Computed properties of AgCuAl (C2/m)

The starting structure is that of Al (Fm-3m), with 1/3 of the Al replaced by Ag and 1/3 of the Al replaced by Cu in one ordered arrangement.

How was it computed?
VASP relaxed the cell in PBEsol, with PBE PAW potentials (Al, Cu, Ag), a 500 eV cutoff, Gaussian smearing of 0.1 eV. A copy was also relaxed with the machine-learned potential PET-OMat-S.

Computing times, on virtual CPUs of a shared server
Method | k-points | One run
PBEsol (VASP) | 13×10×13 | 4.1 min on 6 CPUs
PET-OMat-S | n/a | under 1 s on 1 CPU
One run is the wall time to compute the 6-atom cell from scratch, at fixed geometry with those k-points, plus any analysis of its bands, orbitals and charges, which differs between methods.

The density of states is a broadened average over interpolated bands, and can be 20% or more from the value at the Fermi level itself.

What does the calculation predict?
Property | PBEsol | PET-OMat-S
Formation energy (eV/atom) | −0.067 | −0.060
Volume per atom (Å³) | 14.46 | 15.08
Bulk modulus (GPa) | n/a | 103
Density of states at E_F (states/eV per atom) | 0.27 | n/a

It has no band gap in PBEsol.

What is known of its stability?
At 0 K, PET-OMat-S finds no imaginary vibration in a supercell of 48 atoms.

Where are the atoms?
The crystal is monoclinic (C2/m). Its primitive cell in fractional coordinates:
a, b, c = 2.897, 4.554, 7.219 Å; α, β, γ = 111.08°, 101.58°, 90°
Al 0.1669 0.3128 0.3337
Al 0.8331 0.6872 0.6663
Cu 0.6748 0.8219 0.3496
Cu 0.3252 0.1781 0.6504
Ag 0 0.5 0
Ag 0.5 0 0